Relaxed structures: ZnSiN2

Films of ZnSiN2 with (11-20) faces were cut to different thicknesses. Each has the bulk's composition, and bare surfaces. Indices refer to the conventional cell of the ordered crystal (R-3m). The in-plane lattice was held at the bulk's, and all atoms relaxed.

The (11-20) surface of ZnSiN2 (R-3m), 4.2 Å film, relaxed in PBEsol (VASP):
12
Lattice="5.2271 0 0 -1.5223 4.6427 0 0 0 15.8209" pbc="T T F"
Zn -0.761 2.321 6.413
N 1.169 1.126 6.543
N 2.536 3.517 6.543
Si 2.614 0 6.66
Zn 0 0 7.91
N 3.339 1.201 7.91
Si 1.852 2.321 7.91
N 0.366 3.442 7.91
Si 2.614 0 9.161
N 1.169 1.126 9.278
N 2.536 3.517 9.278
Zn -0.761 2.321 9.408

The (11-20) surface of ZnSiN2 (R-3m), 5.6 Å film, relaxed in PBEsol (VASP):
16
Lattice="5.2271 0 0 -1.5223 4.6427 0 0 0 17.2314" pbc="T T F"
N 1.186 0.939 6.339
N 2.519 3.703 6.339
Zn -0.761 2.321 6.36
Si 2.614 0 6.841
Si 1.852 2.321 7.14
N 3.3 1.397 7.692
N 0.405 3.246 7.692
Zn 0 0 7.813
Zn -0.761 2.321 9.418
N 1.166 0.924 9.539
N 2.539 3.718 9.539
Si 2.614 0 10.091
Si 1.852 2.321 10.39
Zn 0 0 10.872
N 3.28 1.382 10.893
N 0.425 3.261 10.893

The (11-20) surface of ZnSiN2 (R-3m), 7.1 Å film, relaxed in PBEsol (VASP):
20
Lattice="5.2271 0 0 -1.5223 4.6427 0 0 0 18.6419" pbc="T T F"
Zn -0.761 2.321 6.431
N 1.183 1.114 6.535
N 2.521 3.528 6.535
Si 2.614 0 6.728
Zn 0 0 7.768
Si 1.852 2.321 7.814
N 3.348 1.186 7.879
N 0.357 3.457 7.879
Si 2.614 0 9.321
N 1.197 1.196 9.321
Zn -0.761 2.321 9.321
N 2.508 3.447 9.321
N 3.348 1.186 10.762
Si 1.852 2.321 10.828
N 0.357 3.457 10.762
Zn 0 0 10.874
Si 2.614 0 11.914
N 1.183 1.114 12.107
N 2.521 3.528 12.107
Zn -0.761 2.321 12.211

The (11-20) surface of ZnSiN2 (R-3m), 8.5 Å film, relaxed in PBEsol (VASP):
24
Lattice="5.2271 0 0 -1.5223 4.6427 0 0 0 20.0523" pbc="T T F"
Zn -0.761 2.321 6.141
N 1.185 0.933 6.154
N 2.52 3.709 6.154
Si 2.614 0 6.652
Si 1.852 2.321 6.94
N 3.304 1.406 7.493
N 0.401 3.237 7.493
Zn 0 0 7.68
Zn -0.761 2.321 9.124
N 1.173 0.897 9.362
N 2.532 3.746 9.362
Si 2.614 0 9.893
Si 1.852 2.321 10.159
N 3.293 1.425 10.69
N 0.411 3.218 10.69
Zn 0 0 10.929
Zn -0.761 2.321 12.373
N 1.162 0.916 12.56
N 2.542 3.727 12.56
Si 2.614 0 13.112
Si 1.852 2.321 13.4
Zn 0 0 13.911
N 3.281 1.388 13.899
N 0.424 3.255 13.899
